Relaxed structures: ScZrP2

A uniaxial stress strained ScZrP2 along [0001]. Positive strain is tensile. Indices refer to the conventional cell of the ordered crystal (R-3m). On the cubic axes of the simpler crystal in which Sc and Zr aren't told apart, [0001] is of the type <111>. The atoms and the rest of the lattice relaxed, so that the only stress is the imposed one.

ScZrP2 (R-3m), -2.4% uniaxial strain along [0001], relaxed in r2SCAN (VASP):
{"group": "R-3m", "cell": {"a": 3.769, "c": 17.978}, "sites": [["P", "6c", 0, 0, 0.2504], ["Sc", "3a", 0, 0, 0], ["Zr", "3b", 0, 0, 0.5]]}

ScZrP2 (R-3m), -2.4% uniaxial strain along [0001], relaxed in PBEsol (VASP):
{"group": "R-3m", "cell": {"a": 3.727, "c": 17.775}, "sites": [["P", "6c", 0, 0, 0.2508], ["Sc", "3a", 0, 0, 0], ["Zr", "3b", 0, 0, 0.5]]}

ScZrP2 (R-3m), -2.4% uniaxial strain along [0001], relaxed in SG4 (VASP):
{"group": "R-3m", "cell": {"a": 3.721, "c": 17.747}, "sites": [["P", "6c", 0, 0, 0.2509], ["Sc", "3a", 0, 0, 0], ["Zr", "3b", 0, 0, 0.5]]}

ScZrP2 (R-3m), -1.2% uniaxial strain along [0001], relaxed in r2SCAN (VASP):
{"group": "R-3m", "cell": {"a": 3.755, "c": 18.199}, "sites": [["P", "6c", 0, 0, 0.2503], ["Sc", "3a", 0, 0, 0], ["Zr", "3b", 0, 0, 0.5]]}

ScZrP2 (R-3m), -1.2% uniaxial strain along [0001], relaxed in PBEsol (VASP):
{"group": "R-3m", "cell": {"a": 3.712, "c": 17.994}, "sites": [["P", "6c", 0, 0, 0.2508], ["Sc", "3a", 0, 0, 0], ["Zr", "3b", 0, 0, 0.5]]}

ScZrP2 (R-3m), -1.2% uniaxial strain along [0001], relaxed in SG4 (VASP):
{"group": "R-3m", "cell": {"a": 3.706, "c": 17.965}, "sites": [["P", "6c", 0, 0, 0.2508], ["Sc", "3a", 0, 0, 0], ["Zr", "3b", 0, 0, 0.5]]}

ScZrP2 (R-3m), +1.2% uniaxial strain along [0001], relaxed in r2SCAN (VASP):
{"group": "R-3m", "cell": {"a": 3.728, "c": 18.641}, "sites": [["P", "6c", 0, 0, 0.2502], ["Sc", "3a", 0, 0, 0], ["Zr", "3b", 0, 0, 0.5]]}

ScZrP2 (R-3m), +1.2% uniaxial strain along [0001], relaxed in PBEsol (VASP):
{"group": "R-3m", "cell": {"a": 3.684, "c": 18.431}, "sites": [["P", "6c", 0, 0, 0.2506], ["Sc", "3a", 0, 0, 0], ["Zr", "3b", 0, 0, 0.5]]}

ScZrP2 (R-3m), +1.2% uniaxial strain along [0001], relaxed in SG4 (VASP):
{"group": "R-3m", "cell": {"a": 3.677, "c": 18.401}, "sites": [["P", "6c", 0, 0, 0.2506], ["Sc", "3a", 0, 0, 0], ["Zr", "3b", 0, 0, 0.5]]}

ScZrP2 (R-3m), +2.4% uniaxial strain along [0001], relaxed in r2SCAN (VASP):
{"group": "R-3m", "cell": {"a": 3.716, "c": 18.862}, "sites": [["P", "6c", 0, 0, 0.2501], ["Sc", "3a", 0, 0, 0], ["Zr", "3b", 0, 0, 0.5]]}

ScZrP2 (R-3m), +2.4% uniaxial strain along [0001], relaxed in PBEsol (VASP):
{"group": "R-3m", "cell": {"a": 3.67, "c": 18.649}, "sites": [["P", "6c", 0, 0, 0.2506], ["Sc", "3a", 0, 0, 0], ["Zr", "3b", 0, 0, 0.5]]}

ScZrP2 (R-3m), +2.4% uniaxial strain along [0001], relaxed in SG4 (VASP):
{"group": "R-3m", "cell": {"a": 3.663, "c": 18.619}, "sites": [["P", "6c", 0, 0, 0.2506], ["Sc", "3a", 0, 0, 0], ["Zr", "3b", 0, 0, 0.5]]}

ScZrP2 (R-3m), +2.4% uniaxial strain along [0001], other dimensions held, relaxed in r2SCAN (VASP):
{"group": "R-3m", "cell": {"a": 3.742, "c": 18.862}, "sites": [["P", "6c", 0, 0, 0.25], ["Sc", "3a", 0, 0, 0], ["Zr", "3b", 0, 0, 0.5]]}

ScZrP2 (R-3m), +2.4% uniaxial strain along [0001], other dimensions held, relaxed in PBEsol (VASP):
{"group": "R-3m", "cell": {"a": 3.698, "c": 18.649}, "sites": [["P", "6c", 0, 0, 0.2504], ["Sc", "3a", 0, 0, 0], ["Zr", "3b", 0, 0, 0.5]]}

ScZrP2 (R-3m), +2.4% uniaxial strain along [0001], other dimensions held, relaxed in SG4 (VASP):
{"group": "R-3m", "cell": {"a": 3.691, "c": 18.619}, "sites": [["P", "6c", 0, 0, 0.2504], ["Sc", "3a", 0, 0, 0], ["Zr", "3b", 0, 0, 0.5]]}
